Relaxed structures from a DFT study of Fe on Mg's site in MgF2 (P42/mnm)

They can include metastable forms and reference structures, such as a clean host or a free molecule. Learned potentials proposed many of the starting structures, and made any amorphous part.

A periodic cell (F52FeMg25, charge +3, net moment 5 μB), relaxed in HSE06:
78
Lattice="9.2388 0 -3.0447 0 4.6194 -9.1341 4.6194 9.2388 0" pbc="T T T"
F 8.355 5.516 -10.756
Mg 6.852 6.988 -10.702
F 10.18 8.299 -10.662
F 10.148 12.918 -10.68
F 8.388 10.121 -10.632
Mg 11.452 11.469 -10.544
F 6.008 5.966 -9.238
F 10.631 6.019 -9.164
F 12.46 12.498 -9.169
Fe 0.005 4.625 -9.132
Mg 4.61 4.582 -9.148
Mg 9.217 4.667 -9.058
F 1.246 5.856 -9.135
F 3.175 7.779 -9.138
F 7.816 7.774 -9.149
Mg 4.588 9.244 -9.139
Mg 9.242 9.154 -9.121
F 6.01 10.639 -9.119
F 7.835 12.431 -9.112
F 10.625 10.598 -9.028
Mg 6.792 6.839 -7.717
F 5.479 13.005 -7.746
F 5.556 3.738 -7.607
F 3.698 5.539 -7.64
F 8.307 5.586 -7.552
F 5.521 8.322 -7.615
F 10.132 8.275 -7.558
F 8.336 10.046 -7.559
F 3.679 10.171 -7.634
F 12.986 10.181 -7.614
Mg 6.992 11.466 -7.62
Mg 11.599 11.603 -7.593
Mg 2.392 6.989 -7.532
F 3.199 3.215 -6.129
Mg 4.598 4.626 -6.105
Mg 9.265 4.598 -6.062
F 10.64 5.994 -6.126
F 6.031 6.053 -6.093
F 7.906 7.865 -6.074
Mg 4.609 9.279 -6.115
Mg 9.43 9.35 -6.076
F 5.988 10.676 -6.135
F 7.887 3.224 -6.046
F 3.231 7.879 -6.035
F 10.755 10.689 -6.046
Mg 2.276 2.308 -4.609
F 0.881 3.713 -4.579
F 5.53 3.787 -4.567
F 3.721 5.561 -4.584
F 8.356 5.577 -4.568
Mg 2.328 6.917 -4.564
Mg 11.496 6.874 -4.637
F 5.598 8.338 -4.625
F 10.174 8.326 -4.565
F 8.293 10.078 -4.631
Mg 6.898 2.432 -4.537
F 10.178 3.694 -4.538
Mg 6.832 6.813 -4.469
F 8.397 0.874 -4.43
F 6.009 1.401 -3.086
F 3.225 3.216 -3.13
F 12.624 8.014 -3.053
Mg 4.655 9.231 -3.135
F 1.399 1.393 -3.031
F 7.857 3.238 -3.034
Mg 4.572 4.643 -3.047
Mg 9.287 4.63 -3.031
F 10.691 6.079 -3.039
F 7.794 7.813 -3.034
F 3.242 7.865 -3.013
Mg 9.208 9.214 -3.039
F 5.969 6.028 -2.946
Mg 2.389 2.366 -1.613
F 3.66 0.877 -1.523
F 5.457 3.711 -1.527
F 3.67 5.545 -1.503
Mg 6.997 6.859 -1.484
F 5.51 8.362 -1.43
